Crystal record: Ru3Zr2N5 (R-3m)

Ru3Zr2N5 was derived from Hf3Zr2N5 (R-3m; itself made from HfN by substitution) by replacing Hf by Ti, then replacing Ti by Ru.

How was it computed?
LDA: plane-wave DFT (VASP), gave the structure
PET-OMat-S: machine-learned potential, relaxed for itself

Computing times, on virtual CPUs of a shared server
Method | k-points | Work | Runs | Total CPU time
LDA (VASP) | 12×12×12 | 5 cells of 10 atoms, relaxed | 35 | 3.7 h
r2SCAN (VASP) | 12×12×12 | 5 cells of 10 atoms, fixed geometry | 12 | 2.9 h
PET-OMat-S | n/a | 5 cells of 10 atoms, relaxed, some with phonons and elastic constants | 54 | under 20 s
This crystal was computed as one of a series. A total includes any relaxation, mostly from another method's geometry, and further runs for band edges, spin states, other properties or references, whose cells and meshes can differ.

A machine-learned potential finds that this structure, once disturbed, distorts and gains at least 11 meV per atom. The density of states is a broadened average over interpolated bands, and can be 20% or more from the value at the Fermi level itself.

Where are the atoms?
The crystal is trigonal (R-3m). Its primitive cell in JSON:
{"lattice_angstrom": [[-3.2447, 0.0, 0.0], [1.6224, -2.81, 0.0], [1.6224, 0.9367, 10.9824]], "species": ["N", "N", "N", "N", "N", "Zr", "Zr", "Ru", "Ru", "Ru"], "fractional": [[0.2107, 0.1053, 0.316], [0.3943, 0.6972, 0.0915], [0.6057, 0.3028, 0.9085], [0.7893, 0.8947, 0.684], [0.0, 0.5, 0.5], [0.8017, 0.4009, 0.2026], [0.1983, 0.5991, 0.7974], [0.6007, 0.8003, 0.401], [0.0, 0.0, 0.0], [0.3993, 0.1997, 0.599]]}

What does the calculation predict?
Formation energy (eV/atom): LDA gives −0.773, PET-OMat-S gives −0.469
Volume per atom (Å³): LDA gives 10.01, PET-OMat-S gives 10.52
Bulk modulus (GPa): PET-OMat-S gives 286
Density of states at E_F (states/eV per atom): LDA gives 0.39

It has no band gap in LDA, and the states at the Fermi level are mainly Ru d and N p.

What is known of its stability?
At 0 K, PET-OMat-S finds it unstable, with imaginary vibration at the zone centre (down to 157i cm⁻¹).